Relaxed structures: Cu2Al2SSe3

In Cu2Al2SSe3, one Se atom in 18 (site 2 of 2) was replaced by As, Sb or Te. All runs used one cell of 48 atoms, in which the atoms and the lattice relaxed.

Cu2Al2SSe3 (C2), relaxed in r2SCAN:
{"group": "C2", "cell": {"a": 12.183, "b": 5.519, "c": 5.516, "beta": 116.53}, "sites": [["Al", "4c", 0.1227, 0.4786, 0.3786], ["Cu", "4c", 0.1179, 0.9991, 0.8514], ["S", "2b", 0, 0.2466, 0.5], ["Se", "2a", 0, 0.7325, 0], ["Se", "4c", 0.2497, 0.233, 0.2497]]}

Cu2Al2SSe3 (C2), relaxed in PBEsol:
{"group": "C2", "cell": {"a": 12.153, "b": 5.474, "c": 5.48, "beta": 116.42}, "sites": [["Al", "4c", 0.1226, 0.4782, 0.3785], ["Cu", "4c", 0.1179, 0.9994, 0.8515], ["S", "2b", 0, 0.2413, 0.5], ["Se", "2a", 0, 0.738, 0], ["Se", "4c", 0.2499, 0.2331, 0.2446]]}

As substituting for Se (site 2 of 2) in Cu2Al2SSe3 (C2), 1 in 18, relaxed in r2SCAN:
48
Lattice="-3.6357 -8.2962 -4.9376 -3.6052 8.2713 -4.9184 4.9518 -0.0024 -9.8766" pbc="T T T"
Se -1.101 -1.482 -16.033
Se -1.075 4.016 -16.032
Cu -2.968 -0.03 -15.531
Se 1.313 1.262 -14.804
Cu -0.484 -2.784 -14.074
Cu -0.478 2.735 -14.052
Se -2.346 1.268 -13.564
Al 1.883 -5.658 -12.952
Al 1.888 -0.132 -12.932
Al 1.888 5.401 -12.918
S 0.099 -6.931 -12.354
S 0.095 -1.416 -12.341
S 0.097 4.112 -12.325
Al -1.751 -5.704 -11.725
Al -1.699 -0.135 -11.73
Al -1.7 5.403 -11.741
Se -3.573 -1.496 -11.108
Se 2.526 1.282 -11.103
Se -3.563 4.044 -11.091
Cu 0.675 -2.78 -10.606
Cu -5.432 -0.031 -10.591
Cu 0.652 2.742 -10.584
Se -1.128 -4.237 -9.888
Se -1.14 1.259 -9.866
Se -1.151 6.815 -9.862
Cu -2.956 -2.815 -9.156
Cu 3.15 -0.011 -9.135
Cu -2.93 2.746 -9.143
Se 1.285 -1.48 -8.66
Se -4.798 1.274 -8.638
Se 1.297 4.05 -8.643
Al -0.598 -5.628 -8.015
Al -0.568 5.384 -8
Al -0.574 -0.112 -7.941
S -2.39 -6.915 -7.39
S -2.399 -1.435 -7.431
S -2.359 4.087 -7.388
Al -4.199 -5.648 -6.797
Al -4.169 -0.148 -6.807
Al -4.159 5.369 -6.785
As 0.027 1.282 -6.11
Cu -1.824 -2.755 -5.671
Cu -1.776 2.7 -5.647
Se -3.624 -4.241 -4.936
Se -3.604 6.793 -4.927
Cu 0.647 0.032 -4.214
Se -1.191 -1.484 -3.697
Se -1.205 4.052 -3.691

As substituting for Se (site 2 of 2) in Cu2Al2SSe3 (C2), 1 in 18, relaxed in PBEsol:
48
Lattice="-3.6371 -8.229 -4.9129 -3.605 8.2077 -4.9006 4.917 0.0022 -9.8077" pbc="T T T"
Se -1.145 -1.463 -15.915
Se -1.122 3.988 -15.914
Cu -2.992 -0.02 -15.449
Se 1.278 1.289 -14.716
Cu -0.508 -2.753 -13.992
Cu -0.508 2.72 -13.969
Se -2.355 1.262 -13.515
Al 1.847 -5.61 -12.871
Al 1.856 -0.125 -12.854
Al 1.856 5.362 -12.841
S 0.068 -6.899 -12.279
S 0.069 -1.426 -12.269
S 0.07 4.055 -12.253
Al -1.785 -5.662 -11.658
Al -1.721 -0.13 -11.664
Al -1.72 5.367 -11.679
Se -3.599 -1.484 -11.025
Se 2.482 1.277 -11.007
Se -3.589 4.017 -11.011
Cu 0.652 -2.75 -10.545
Cu -5.435 -0.03 -10.537
Cu 0.63 2.728 -10.522
Se -1.145 -4.173 -9.837
Se -1.155 1.281 -9.809
Se -1.165 6.796 -9.809
Cu -2.967 -2.793 -9.109
Cu 3.125 -0.009 -9.076
Cu -2.94 2.728 -9.099
Se 1.275 -1.459 -8.631
Se -4.788 1.27 -8.623
Se 1.294 4.022 -8.616
Al -0.616 -5.581 -7.969
Al -0.583 5.342 -7.962
Al -0.59 -0.104 -7.887
S -2.408 -1.449 -7.397
S -2.369 4.031 -7.355
S -2.397 -6.887 -7.343
Al -4.203 -5.604 -6.765
Al -4.172 -0.146 -6.778
Al -4.165 5.326 -6.758
As -0.005 1.269 -6.034
Cu -1.828 -2.728 -5.644
Cu -1.805 2.695 -5.62
Se -3.621 -4.174 -4.915
Se -3.603 6.77 -4.91
Cu 0.645 0.023 -4.162
Se -1.181 -1.47 -3.703
Se -1.195 4.019 -3.703

As substituting for Se (site 2 of 2) in Cu2Al2SSe3 (C2), 1 in 18, relaxed in HSE06:
48
Lattice="-3.6373 -8.3644 -4.9783 -3.5831 8.3165 -4.938 4.9789 -0.0078 -9.9672" pbc="T T T"
Se -1.059 -1.515 -16.184
Se -1.013 4.019 -16.175
Cu -2.928 -0.05 -15.637
Se 1.353 1.214 -14.924
Cu -0.462 -2.823 -14.195
Cu -0.437 2.736 -14.163
Se -2.316 1.258 -13.648
Al 1.911 -5.705 -13.065
Al 1.924 -0.152 -13.031
Al 1.928 5.43 -13.019
S 0.12 -6.965 -12.465
S 0.125 -1.421 -12.442
S 0.134 4.155 -12.416
Al -1.714 -5.743 -11.82
Al -1.669 -0.152 -11.822
Al -1.669 5.427 -11.829
Se -3.541 -1.521 -11.215
Se 2.569 1.279 -11.22
Se -3.517 4.051 -11.187
Cu 0.705 -2.817 -10.686
Cu -5.409 -0.052 -10.651
Cu 0.686 2.743 -10.658
Se -1.108 -4.302 -9.972
Se -1.116 1.229 -9.949
Se -1.137 6.843 -9.942
Cu -2.94 -2.847 -9.238
Cu 3.174 -0.018 -9.222
Cu -2.909 2.742 -9.211
Se 1.296 -1.498 -8.719
Se -4.788 1.263 -8.673
Se 1.302 4.072 -8.691
Al -0.578 -5.669 -8.085
Al -0.546 5.43 -8.056
Al -0.565 -0.133 -8.027
S -2.378 -6.939 -7.452
S -2.385 -1.438 -7.487
S -2.315 4.112 -7.428
Al -4.158 -0.167 -6.855
Al -4.192 -5.695 -6.839
Al -4.126 5.384 -6.814
As 0.053 1.274 -6.185
Cu -1.817 -2.798 -5.709
Cu -1.78 2.697 -5.641
Se -3.624 -4.304 -4.969
Se -3.583 6.802 -4.953
Cu 0.646 0.028 -4.228
Se -1.19 -1.509 -3.706
Se -1.196 4.075 -3.686

Sb substituting for Se (site 2 of 2) in Cu2Al2SSe3 (C2), 1 in 18, spin-polarized, relaxed in r2SCAN:
48
Lattice="-3.6672 -8.3311 -4.9715 -3.6096 8.2837 -4.9345 4.9583 -0.005 -9.9133" pbc="T T T"
Se -1.137 -1.494 -16.112
Se -1.077 3.997 -16.103
Cu -3.002 -0.032 -15.608
Se 1.251 1.218 -14.855
Cu -0.492 -2.783 -14.152
Cu -0.509 2.736 -14.096
Se -2.38 1.259 -13.639
Al 1.908 -5.681 -13.024
Al 1.876 -0.147 -12.975
Al 1.876 5.42 -12.956
S 0.119 -6.954 -12.439
S 0.08 -1.434 -12.402
S 0.087 4.116 -12.371
Al -1.67 -5.661 -11.812
Al -1.727 -0.155 -11.814
Al -1.715 5.406 -11.795
Se -3.597 -1.526 -11.182
Se 2.529 1.276 -11.154
Se -3.572 4.043 -11.14
Cu 0.694 -2.788 -10.67
Cu -5.453 -0.065 -10.626
Cu 0.654 2.738 -10.629
Se -1.156 1.238 -9.956
Se -1.113 -4.231 -9.931
Se -1.148 6.814 -9.904
Cu -2.991 -2.858 -9.238
Cu 3.163 -0.004 -9.175
Cu -2.929 2.736 -9.187
Se 1.303 -1.497 -8.716
Se -4.793 1.255 -8.684
Se 1.32 4.071 -8.7
Al -0.608 -5.635 -8.053
Al -0.633 -0.2 -8.081
Al -0.558 5.388 -8.038
S -2.451 -1.493 -7.494
S -2.395 -6.92 -7.382
S -2.368 4.097 -7.432
Al -4.198 -0.177 -6.854
Al -4.232 -5.674 -6.819
Al -4.174 5.366 -6.802
Sb -0.016 1.272 -6.063
Cu -1.846 -2.784 -5.717
Cu -1.98 2.802 -5.584
Se -3.646 -4.262 -4.963
Se -3.608 6.797 -4.948
Cu 0.685 -0.08 -4.031
Se -1.231 -1.529 -3.704
Se -1.216 4.075 -3.67

Sb substituting for Se (site 2 of 2) in Cu2Al2SSe3 (C2), 1 in 18, spin-polarized, relaxed in PBEsol:
48
Lattice="-3.6658 -8.2616 -4.9484 -3.6104 8.2159 -4.912 4.926 -0.0052 -9.8444" pbc="T T T"
Se -1.176 -1.478 -15.991
Se -1.121 3.961 -15.984
Cu -3.023 -0.03 -15.521
Se 1.215 1.24 -14.764
Cu -0.518 -2.76 -14.067
Cu -0.539 2.717 -14.009
Se -2.387 1.248 -13.586
Al 1.878 -5.638 -12.945
Al 1.848 -0.145 -12.894
Al 1.845 5.375 -12.874
S 0.094 -6.926 -12.366
S 0.057 -1.449 -12.329
S 0.061 4.056 -12.296
Al -1.699 -5.628 -11.742
Al -1.742 -0.153 -11.744
Al -1.734 5.366 -11.728
Se -3.619 -1.515 -11.097
Se 2.485 1.267 -11.056
Se -3.598 4.013 -11.057
Cu 0.675 -2.761 -10.609
Cu -5.456 -0.069 -10.575
Cu 0.632 2.721 -10.566
Se -1.127 -4.169 -9.881
Se -1.167 1.26 -9.894
Se -1.164 6.794 -9.846
Cu -2.997 -2.837 -9.189
Cu 3.14 -0.004 -9.117
Cu -2.94 2.715 -9.144
Se 1.297 -1.479 -8.689
Se -4.782 1.245 -8.67
Se 1.315 4.033 -8.669
Al -0.622 -5.587 -8.009
Al -0.641 -0.194 -8.022
Al -0.571 5.341 -7.995
S -2.456 -1.507 -7.458
S -2.376 4.033 -7.4
S -2.401 -6.885 -7.335
Al -4.236 -5.627 -6.786
Al -4.197 -0.176 -6.823
Al -4.175 5.316 -6.77
Sb -0.046 1.256 -5.986
Cu -1.85 -2.757 -5.69
Cu -1.999 2.794 -5.555
Se -3.644 -4.194 -4.941
Se -3.609 6.77 -4.928
Cu 0.678 -0.092 -3.977
Se -1.223 -1.519 -3.711
Se -1.208 4.042 -3.679

Sb substituting for Se (site 2 of 2) in Cu2Al2SSe3 (C2), 1 in 18, spin-polarized, relaxed in HSE06:
48
Lattice="-3.6634 -8.4027 -4.9957 -3.593 8.3483 -4.9569 4.9853 -0.0021 -9.99" pbc="T T T"
Se -1.092 -1.508 -16.239
Se -1.022 4.028 -16.224
Cu -2.967 -0.034 -15.695
Se 1.298 1.197 -14.96
Cu -0.461 -2.807 -14.254
Cu -0.471 2.755 -14.195
Se -2.352 1.266 -13.705
Al 1.936 -5.721 -13.111
Al 1.913 -0.148 -13.064
Al 1.915 5.464 -13.048
S 0.141 -6.98 -12.522
S 0.112 -1.422 -12.483
S 0.124 4.175 -12.451
Al -1.646 -5.697 -11.887
Al -1.699 -0.157 -11.891
Al -1.684 5.448 -11.867
Se -3.564 -1.537 -11.269
Se 2.571 1.287 -11.256
Se -3.53 4.068 -11.224
Cu 0.721 -2.814 -10.729
Cu -5.427 -0.074 -10.663
Cu 0.687 2.755 -10.687
Se -1.09 -4.291 -9.992
Se -1.132 1.22 -10.022
Se -1.129 6.85 -9.969
Cu -2.974 -2.886 -9.304
Cu 3.18 -0.003 -9.249
Cu -2.907 2.747 -9.245
Se 1.309 -1.507 -8.752
Se -4.783 1.263 -8.704
Se 1.333 4.111 -8.739
Al -0.591 -5.684 -8.105
Al -0.625 -0.201 -8.14
Al -0.538 5.443 -8.09
S -2.438 -1.486 -7.539
S -2.339 4.151 -7.47
S -2.379 -6.956 -7.426
Al -4.217 -5.726 -6.853
Al -4.187 -0.183 -6.89
Al -4.152 5.407 -6.835
Sb 0.011 1.274 -6.119
Cu -1.831 -2.816 -5.745
Cu -1.981 2.828 -5.595
Se -3.639 -4.325 -4.989
Se -3.594 6.823 -4.971
Cu 0.688 -0.087 -4.048
Se -1.232 -1.547 -3.706
Se -1.207 4.103 -3.672

Te substituting for Se (site 2 of 2) in Cu2Al2SSe3 (C2), 1 in 18, relaxed in r2SCAN:
48
Lattice="-3.6475 -8.3145 -4.9553 -3.6329 8.3035 -4.9477 4.9485 -0.0002 -9.9012" pbc="T T T"
Se -1.136 -1.469 -16.093
Se -1.114 4.04 -16.09
Cu -3.008 -0.007 -15.596
Se 1.262 1.269 -14.84
Cu -0.488 -2.762 -14.136
Cu -0.525 2.765 -14.098
Se -2.391 1.286 -13.628
Al 1.909 -5.66 -12.995
Al 1.865 -0.12 -12.973
Al 1.862 5.427 -12.959
S 0.114 -6.937 -12.402
S 0.07 -1.409 -12.384
S 0.069 4.132 -12.369
Al -1.632 -5.597 -11.808
Al -1.741 -0.132 -11.808
Al -1.729 5.417 -11.776
Se -3.602 -1.497 -11.154
Se 2.514 1.288 -11.139
Se -3.596 4.061 -11.138
Cu 0.668 -2.774 -10.656
Cu -5.462 -0.032 -10.617
Cu 0.647 2.755 -10.634
Se -1.137 -4.228 -9.894
Se -1.171 1.265 -9.942
Se -1.146 6.805 -9.895
Cu -2.996 -2.81 -9.198
Cu 3.149 0.004 -9.167
Cu -2.954 2.761 -9.178
Se 1.295 -1.494 -8.687
Se -4.81 1.281 -8.67
Se 1.298 4.079 -8.69
Al -0.642 -0.204 -8.117
Al -0.61 -5.653 -8.023
Al -0.588 5.402 -8.028
S -2.439 -1.45 -7.45
S -2.397 -6.934 -7.382
S -2.414 4.148 -7.442
Al -4.213 -5.662 -6.817
Al -4.204 -0.13 -6.83
Al -4.206 5.415 -6.813
Te 0.006 1.291 -6.124
Cu -1.834 -2.775 -5.692
Cu -1.953 2.839 -5.643
Se -3.637 -4.255 -4.953
Se -3.632 6.818 -4.944
Cu 0.697 -0.083 -4.088
Se -1.226 -1.499 -3.699
Se -1.223 4.071 -3.686

Te substituting for Se (site 2 of 2) in Cu2Al2SSe3 (C2), 1 in 18, relaxed in PBEsol:
48
Lattice="-3.6466 -8.2373 -4.9366 -3.6344 8.2286 -4.9309 4.9143 0.0002 -9.8404" pbc="T T T"
Se -1.179 -1.453 -15.986
Se -1.161 4.002 -15.982
Cu -3.031 -0.004 -15.524
Se 1.225 1.294 -14.76
Cu -0.516 -2.733 -14.063
Cu -0.558 2.743 -14.023
Se -2.401 1.275 -13.589
Al 1.878 -5.61 -12.926
Al 1.833 -0.118 -12.904
Al 1.828 5.379 -12.889
S 0.09 -6.906 -12.339
S 0.045 -1.424 -12.32
S 0.042 4.066 -12.305
Al -1.649 -5.546 -11.753
Al -1.76 -0.13 -11.75
Al -1.75 5.369 -11.719
Se -3.628 -1.482 -11.076
Se -3.624 4.024 -11.062
Se 2.47 1.277 -11.05
Cu 0.645 -2.747 -10.601
Cu -5.467 -0.029 -10.574
Cu 0.625 2.733 -10.581
Se -1.187 1.289 -9.895
Se -1.155 -4.158 -9.846
Se -1.164 6.778 -9.845
Cu -3.005 -2.781 -9.154
Cu 3.122 0.005 -9.115
Cu -2.966 2.737 -9.139
Se 1.291 -1.48 -8.668
Se -4.8 1.269 -8.662
Se 1.289 4.042 -8.672
Al -0.654 -0.203 -8.082
Al -0.626 -5.602 -7.984
Al -0.603 5.352 -7.989
S -2.445 -1.464 -7.416
S -2.425 4.082 -7.413
S -2.405 -6.901 -7.346
Al -4.215 -5.61 -6.79
Al -4.205 -0.128 -6.802
Al -4.211 5.364 -6.786
Te -0.017 1.278 -6.074
Cu -1.838 -2.748 -5.669
Cu -1.963 2.82 -5.619
Se -3.637 -4.182 -4.935
Se -3.633 6.788 -4.927
Cu 0.684 -0.085 -4.06
Se -1.219 -1.488 -3.709
Se -1.215 4.035 -3.697

Te substituting for Se (site 2 of 2) in Cu2Al2SSe3 (C2), 1 in 18, relaxed in HSE06:
48
Lattice="-3.6352 -8.3889 -4.9733 -3.6178 8.3756 -4.9641 4.9808 -0.0003 -9.9732" pbc="T T T"
Se -1.079 -1.484 -16.205
Se -1.052 4.075 -16.201
Cu -2.959 -0.011 -15.668
Se 1.31 1.255 -14.932
Se 1.362 6.854 -14.934
Cu -0.448 -2.791 -14.224
Cu -0.481 2.784 -14.187
Se -2.358 1.296 -13.676
Al 1.947 -5.708 -13.076
Al 1.905 -0.119 -13.055
Al 1.904 5.475 -13.041
S 0.149 -6.972 -12.472
S 0.108 -1.397 -12.455
S 0.109 4.192 -12.44
Al -1.601 -5.647 -11.865
Al -1.704 -0.133 -11.868
Al -1.692 5.464 -11.837
Se -3.559 -1.509 -11.23
Se 2.561 1.3 -11.233
Se -3.551 4.094 -11.212
Cu 0.705 -2.804 -10.71
Cu -5.431 -0.036 -10.655
Cu 0.682 2.773 -10.687
Se -1.141 1.25 -9.993
Se -1.107 -4.289 -9.947
Se -1.115 6.842 -9.949
Cu -2.973 -2.841 -9.25
Cu 3.174 0.001 -9.236
Cu -2.929 2.778 -9.227
Se 1.309 -1.507 -8.718
Se -4.797 1.291 -8.684
Se 1.316 4.115 -8.72
Al -0.619 -0.204 -8.156
Al -0.585 -5.702 -8.069
Al -0.562 5.453 -8.073
S -2.418 -1.439 -7.487
S -2.39 4.209 -7.477
S -2.375 -6.97 -7.421
Al -4.186 -0.132 -6.857
Al -4.194 -5.712 -6.843
Al -4.185 5.465 -6.84
Te 0.033 1.302 -6.176
Cu -1.815 -2.805 -5.712
Cu -1.934 2.859 -5.664
Se -3.624 -4.316 -4.971
Cu 0.709 -0.087 -4.121
Se -1.226 -1.51 -3.697
Se -1.221 4.105 -3.683
